Relaxed structures: Zr3Nb2MoN6

In Zr3Nb2MoN6, every Mo atom was replaced by Ti or W. Each began in the structure of Zr3Nb2MoN6, and the atoms and the lattice relaxed within its symmetry.

Zr3Nb2MoN6 (P3m1), relaxed in AM05 (VASP):
{"group": "P3m1", "cell": {"a": 3.033, "c": 16.438}, "sites": [["Mo", "1b", "1/3", "2/3", 0.7485], ["N", "1a", 0, 0, 0.1679], ["N", "1a", 0, 0, 0.3406], ["N", "1a", 0, 0, 0.5029], ["N", "1a", 0, 0, 0.6661], ["N", "1a", 0, 0, 0.8231], ["N", "1a", 0, 0, 0.9978], ["Nb", "1b", "1/3", "2/3", 0.4194], ["Nb", "1c", "2/3", "1/3", 0.5844], ["Zr", "1b", "1/3", "2/3", 0.0828], ["Zr", "1c", "2/3", "1/3", 0.2517], ["Zr", "1c", "2/3", "1/3", 0.9149]]}

Zr3Nb2MoN6 (P3m1), relaxed in vdW-DF2 (VASP):
{"group": "P3m1", "cell": {"a": 3.123, "c": 17.097}, "sites": [["Mo", "1b", "1/3", "2/3", 0.7495], ["N", "1a", 0, 0, 0.1676], ["N", "1a", 0, 0, 0.3392], ["N", "1a", 0, 0, 0.5019], ["N", "1a", 0, 0, 0.6659], ["N", "1a", 0, 0, 0.8243], ["N", "1a", 0, 0, 0.999], ["Nb", "1b", "1/3", "2/3", 0.4183], ["Nb", "1c", "2/3", "1/3", 0.584], ["Zr", "1b", "1/3", "2/3", 0.0833], ["Zr", "1c", "2/3", "1/3", 0.2507], ["Zr", "1c", "2/3", "1/3", 0.9163]]}

Zr3Nb2MoN6 (P3m1), relaxed in r2SCAN+SOC (our DFT code):
{"group": "P3m1", "cell": {"a": 3.053, "c": 16.648}, "sites": [["Mo", "1b", "1/3", "2/3", 0.7492], ["N", "1a", 0, 0, 0.1675], ["N", "1a", 0, 0, 0.3395], ["N", "1a", 0, 0, 0.5023], ["N", "1a", 0, 0, 0.6665], ["N", "1a", 0, 0, 0.8235], ["N", "1a", 0, 0, 0.9987], ["Nb", "1b", "1/3", "2/3", 0.4187], ["Nb", "1c", "2/3", "1/3", 0.5843], ["Zr", "1b", "1/3", "2/3", 0.0831], ["Zr", "1c", "2/3", "1/3", 0.2508], ["Zr", "1c", "2/3", "1/3", 0.9158]]}

Zr3Nb2MoN6 (P3m1), relaxed in HSE06 (our DFT code):
{"group": "P3m1", "cell": {"a": 3.038, "c": 16.502}, "sites": [["Mo", "1b", "1/3", "2/3", 0.7495], ["N", "1a", 0, 0, 0.167], ["N", "1a", 0, 0, 0.3392], ["N", "1a", 0, 0, 0.5022], ["N", "1a", 0, 0, 0.6665], ["N", "1a", 0, 0, 0.8238], ["N", "1a", 0, 0, 0.9994], ["Nb", "1b", "1/3", "2/3", 0.4186], ["Nb", "1c", "2/3", "1/3", 0.5843], ["Zr", "1b", "1/3", "2/3", 0.0833], ["Zr", "1c", "2/3", "1/3", 0.2504], ["Zr", "1c", "2/3", "1/3", 0.9158]]}

Zr3Nb2TiN6 (P3m1), relaxed in PBEsol (our DFT code):
{"group": "P3m1", "cell": {"a": 3.054, "c": 16.21}, "sites": [["N", "1a", 0, 0, 0.1666], ["N", "1a", 0, 0, 0.34], ["N", "1a", 0, 0, 0.5043], ["N", "1a", 0, 0, 0.6686], ["N", "1a", 0, 0, 0.8245], ["N", "1a", 0, 0, 0.9954], ["Nb", "1b", "1/3", "2/3", 0.4202], ["Nb", "1c", "2/3", "1/3", 0.5886], ["Ti", "1b", "1/3", "2/3", 0.7505], ["Zr", "1b", "1/3", "2/3", 0.0817], ["Zr", "1c", "2/3", "1/3", 0.2504], ["Zr", "1c", "2/3", "1/3", 0.9092]]}

Zr3Nb2TiN6 (P3m1), relaxed in vdW-DF2 (VASP):
{"group": "P3m1", "cell": {"a": 3.139, "c": 16.792}, "sites": [["N", "1a", 0, 0, 0.1662], ["N", "1a", 0, 0, 0.339], ["N", "1a", 0, 0, 0.504], ["N", "1a", 0, 0, 0.6689], ["N", "1a", 0, 0, 0.8255], ["N", "1a", 0, 0, 0.9957], ["Nb", "1b", "1/3", "2/3", 0.4197], ["Nb", "1c", "2/3", "1/3", 0.5888], ["Ti", "1b", "1/3", "2/3", 0.7513], ["Zr", "1b", "1/3", "2/3", 0.0816], ["Zr", "1c", "2/3", "1/3", 0.2497], ["Zr", "1c", "2/3", "1/3", 0.9097]]}

Zr3Nb2TiN6 (P3m1), relaxed in r2SCAN+SOC (our DFT code):
{"group": "P3m1", "cell": {"a": 3.073, "c": 16.367}, "sites": [["N", "1a", 0, 0, 0.1664], ["N", "1a", 0, 0, 0.3393], ["N", "1a", 0, 0, 0.5041], ["N", "1a", 0, 0, 0.669], ["N", "1a", 0, 0, 0.8249], ["N", "1a", 0, 0, 0.9955], ["Nb", "1b", "1/3", "2/3", 0.4198], ["Nb", "1c", "2/3", "1/3", 0.5888], ["Ti", "1b", "1/3", "2/3", 0.7512], ["Zr", "1b", "1/3", "2/3", 0.0819], ["Zr", "1c", "2/3", "1/3", 0.2498], ["Zr", "1c", "2/3", "1/3", 0.9093]]}

Zr3Nb2WN6 (P3m1), relaxed in PBEsol (our DFT code):
{"group": "P3m1", "cell": {"a": 3.027, "c": 16.575}, "sites": [["N", "1a", 0, 0, 0.1683], ["N", "1a", 0, 0, 0.3401], ["N", "1a", 0, 0, 0.5021], ["N", "1a", 0, 0, 0.6673], ["N", "1a", 0, 0, 0.8224], ["N", "1a", 0, 0, 0.9986], ["Nb", "1b", "1/3", "2/3", 0.4187], ["Nb", "1c", "2/3", "1/3", 0.5827], ["W", "1b", "1/3", "2/3", 0.748], ["Zr", "1b", "1/3", "2/3", 0.0834], ["Zr", "1c", "2/3", "1/3", 0.2517], ["Zr", "1c", "2/3", "1/3", 0.9167]]}

Zr3Nb2WN6 (P3m1), relaxed in AM05 (VASP):
{"group": "P3m1", "cell": {"a": 3.025, "c": 16.549}, "sites": [["N", "1a", 0, 0, 0.1684], ["N", "1a", 0, 0, 0.3404], ["N", "1a", 0, 0, 0.5022], ["N", "1a", 0, 0, 0.6669], ["N", "1a", 0, 0, 0.8223], ["N", "1a", 0, 0, 0.9985], ["Nb", "1b", "1/3", "2/3", 0.4189], ["Nb", "1c", "2/3", "1/3", 0.5826], ["W", "1b", "1/3", "2/3", 0.7478], ["Zr", "1b", "1/3", "2/3", 0.0834], ["Zr", "1c", "2/3", "1/3", 0.2519], ["Zr", "1c", "2/3", "1/3", 0.9166]]}

Zr3Nb2WN6 (P3m1), relaxed in vdW-DF2 (VASP):
{"group": "P3m1", "cell": {"a": 3.111, "c": 17.231}, "sites": [["N", "1a", 0, 0, 0.1682], ["N", "1a", 0, 0, 0.3392], ["N", "1a", 0, 0, 0.5013], ["N", "1a", 0, 0, 0.6676], ["N", "1a", 0, 0, 0.8228], ["N", "1a", 0, 0, 0.9998], ["Nb", "1b", "1/3", "2/3", 0.4177], ["Nb", "1c", "2/3", "1/3", 0.5819], ["W", "1b", "1/3", "2/3", 0.7484], ["Zr", "1b", "1/3", "2/3", 0.0841], ["Zr", "1c", "2/3", "1/3", 0.2508], ["Zr", "1c", "2/3", "1/3", 0.9182]]}

Zr3Nb2WN6 (P3m1), relaxed in r2SCAN+SOC (our DFT code):
{"group": "P3m1", "cell": {"a": 3.042, "c": 16.772}, "sites": [["N", "1a", 0, 0, 0.168], ["N", "1a", 0, 0, 0.3395], ["N", "1a", 0, 0, 0.5017], ["N", "1a", 0, 0, 0.6681], ["N", "1a", 0, 0, 0.8223], ["N", "1a", 0, 0, 0.9994], ["Nb", "1b", "1/3", "2/3", 0.4181], ["Nb", "1c", "2/3", "1/3", 0.5825], ["W", "1b", "1/3", "2/3", 0.7483], ["Zr", "1b", "1/3", "2/3", 0.0838], ["Zr", "1c", "2/3", "1/3", 0.2509], ["Zr", "1c", "2/3", "1/3", 0.9174]]}

Zr3Nb2WN6 (P3m1), relaxed in HSE06 (our DFT code):
{"group": "P3m1", "cell": {"a": 3.026, "c": 16.66}, "sites": [["N", "1a", 0, 0, 0.0003], ["N", "1a", 0, 0, 0.1678], ["N", "1a", 0, 0, 0.3393], ["N", "1a", 0, 0, 0.5016], ["N", "1a", 0, 0, 0.6683], ["N", "1a", 0, 0, 0.8219], ["Nb", "1b", "1/3", "2/3", 0.4179], ["Nb", "1c", "2/3", "1/3", 0.5823], ["W", "1b", "1/3", "2/3", 0.7482], ["Zr", "1b", "1/3", "2/3", 0.0843], ["Zr", "1c", "2/3", "1/3", 0.2504], ["Zr", "1c", "2/3", "1/3", 0.9177]]}
